Relaxed structures: IrPt2Al3

One point defect at a time was put into IrPt2Al3: Al vacancy (next to 4 Al, 2 Ir and 6 Pt); Al vacancy (next to 4 Al, 4 Ir and 4 Pt); Ir-on-Pt antisite (next to 8 Al and 4 Ir). The perfect cell has 24 atoms. Its lattice was held, and the atoms relaxed.

IrPt2Al3 (I4/mmm), relaxed in r2SCAN:
{"group": "I4/mmm", "cell": {"a": 4.031, "c": 20.913}, "sites": [["Al", "4c", 0, 0.5, 0], ["Al", "8g", 0, 0.5, 0.1633], ["Ir", "4e", 0, 0, 0.0792], ["Pt", "4e", 0, 0, 0.2622], ["Pt", "4e", 0, 0, 0.4172]]}

IrPt2Al3 (I4/mmm), relaxed in PBEsol:
{"group": "I4/mmm", "cell": {"a": 4.022, "c": 20.867}, "sites": [["Al", "4c", 0, 0.5, 0], ["Al", "8g", 0, 0.5, 0.1637], ["Ir", "4e", 0, 0, 0.0795], ["Pt", "4e", 0, 0, 0.2611], ["Pt", "4e", 0, 0, 0.4169]]}

A neutral Al vacancy (next to 4 Al, 2 Ir and 6 Pt) in IrPt2Al3 (I4/mmm), 24-atom cell, relaxed in r2SCAN:
23
Lattice="-4.0307 -4.0307 0 -4.0307 4.0307 0 2.0154 -2.0154 -10.4566" pbc="T T T"
Pt -4.03 -4.026 -8.74
Ir -6.046 -2.014 -8.72
Ir -2.016 -2.017 -8.72
Pt -4.032 -0.005 -8.74
Al -2.015 -4.031 -6.956
Al -4.031 -2.015 -7.004
Al 0 -2.015 -7.017
Al -2.015 0 -6.977
Pt -6.046 -2.011 -5.212
Pt -2.016 -2.02 -5.212
Pt -4.023 0.002 -5.225
Pt -0.008 -0.002 -5.225
Al -4.031 -2.015 -3.419
Al -6.046 0 -3.412
Al -4.031 2.015 -3.419
Pt -2.015 -1.98 -1.765
Pt -2.015 1.98 -1.765
Ir -4.018 -4.031 -1.707
Ir -4.044 0 -1.707
Al -6.046 0 -0.099
Al -2.015 0 -0.052
Al -4.031 -2.015 -0.028
Al -4.031 2.015 -0.023

A neutral Al vacancy (next to 4 Al, 2 Ir and 6 Pt) in IrPt2Al3 (I4/mmm), 24-atom cell, relaxed in PBEsol:
23
Lattice="-4.0216 -4.0216 0 -4.0215 4.0215 0 2.0108 -2.0108 -10.4334" pbc="T T T"
Pt -4.02 -4.017 -8.721
Ir -6.032 -2.009 -8.697
Ir -2.011 -2.012 -8.697
Pt -4.023 -0.005 -8.721
Al -4.022 -2.011 -6.985
Al 0 -2.011 -6.997
Al -2.011 0 -6.961
Al -2.011 -4.022 -6.939
Pt -6.032 -2.009 -5.199
Pt -2.011 -2.013 -5.199
Pt -4.012 0.002 -5.207
Pt -0.009 -0.002 -5.207
Al -4.022 -2.011 -3.417
Al -6.032 0 -3.407
Al -4.022 2.011 -3.417
Pt -2.011 -1.973 -1.767
Pt -2.011 1.973 -1.767
Ir -4.01 -4.021 -1.708
Ir -4.033 0 -1.708
Al -6.032 0 -0.097
Al -4.022 -2.011 -0.03
Al -2.011 0 -0.049
Al -4.022 2.011 -0.025

A neutral Al vacancy (next to 4 Al, 4 Ir and 4 Pt) in IrPt2Al3 (I4/mmm), 24-atom cell, relaxed in r2SCAN:
{"group": "C2/m", "cell": {"a": 5.7, "b": 20.913, "c": 5.7, "beta": 90.0}, "sites": [["Al", "2a", 0, 0, 0], ["Al", "2c", 0, 0, 0.5], ["Al", "2d", 0, 0.5, 0.5], ["Al", "4g", 0, 0.1618, 0], ["Al", "4g", 0, 0.339, 0], ["Al", "4h", 0, 0.1575, 0.5], ["Al", "4h", 0, 0.3384, 0.5], ["Ir", "8j", 0.2499, 0.4181, 0.7503], ["Pt", "8j", 0.2458, 0.4214, 0.2458], ["Pt", "8j", 0.2481, 0.2413, 0.7492]]}

A neutral Al vacancy (next to 4 Al, 4 Ir and 4 Pt) in IrPt2Al3 (I4/mmm), 24-atom cell, relaxed in PBEsol:
{"group": "C2/m", "cell": {"a": 5.687, "b": 20.867, "c": 5.687, "beta": 90.0}, "sites": [["Al", "2a", 0, 0, 0], ["Al", "2b", 0, 0.5, 0], ["Al", "2d", 0, 0.5, 0.5], ["Al", "4g", 0, 0.162, 0], ["Al", "4g", 0, 0.3418, 0], ["Al", "4h", 0, 0.1615, 0.5], ["Al", "4h", 0, 0.3378, 0.5], ["Ir", "8j", 0.2499, 0.0823, 0.2502], ["Pt", "8j", 0.2456, 0.0789, 0.7457], ["Pt", "8j", 0.2485, 0.2564, 0.2492]]}

A neutral Ir-on-Pt antisite (next to 8 Al and 4 Ir) in IrPt2Al3 (I4/mmm), 24-atom cell, relaxed in r2SCAN:
24
Lattice="-4.0307 -4.0307 0 -4.0307 4.0307 0 2.0154 -2.0154 -10.4566" pbc="T T T"
Ir -2.015 -2.015 -8.778
Pt -4.031 0 -8.789
Ir -2.015 2.015 -8.79
Pt 0 0 -8.722
Al -2.008 -4.03 -7.044
Al -4.03 -2.008 -7.044
Al 0 -2.023 -7.044
Al -2.023 0 -7.044
Pt -4.031 0 -5.444
Pt 0 0 -5.447
Pt -2.015 -2.015 -4.962
Pt -2.015 2.015 -5.021
Al -4.048 -2.017 -3.38
Al -6.048 -0.017 -3.38
Al -2.014 0.017 -3.38
Al -4.013 2.017 -3.38
Pt -2.015 -2.015 -1.703
Ir -4.031 0 -1.673
Ir 0 0 -1.671
Ir -2.015 2.015 -1.743
Al -4.065 -2.014 -0.032
Al -6.045 -0.034 -0.032
Al -2.016 0.034 -0.032
Al -3.997 2.014 -0.032

A neutral Ir-on-Pt antisite (next to 8 Al and 4 Ir) in IrPt2Al3 (I4/mmm), 24-atom cell, relaxed in PBEsol:
24
Lattice="-4.0216 -4.0216 0 -4.0215 4.0215 0 2.0108 -2.0108 -10.4334" pbc="T T T"
Ir -2.011 -2.011 -8.752
Pt -4.022 0 -8.763
Ir -2.011 2.011 -8.763
Pt 0 0 -8.695
Al -2.003 -4.02 -7.021
Al -4.02 -2.003 -7.021
Al -0.001 -2.019 -7.021
Al -2.019 -0.001 -7.021
Pt -4.022 0 -5.409
Pt 0 0 -5.413
Pt -2.011 -2.011 -4.972
Pt -2.011 2.011 -5.036
Al -4.039 -2.012 -3.381
Al -6.034 -0.018 -3.381
Al -2.009 0.018 -3.381
Al -4.004 2.012 -3.381
Pt -2.011 -2.011 -1.709
Ir -4.022 0 -1.673
Ir 0 0 -1.671
Ir -2.011 2.011 -1.746
Al -4.054 -2.01 -0.031
Al -6.032 -0.033 -0.031
Al -2.012 0.032 -0.031
Al -3.989 2.01 -0.031
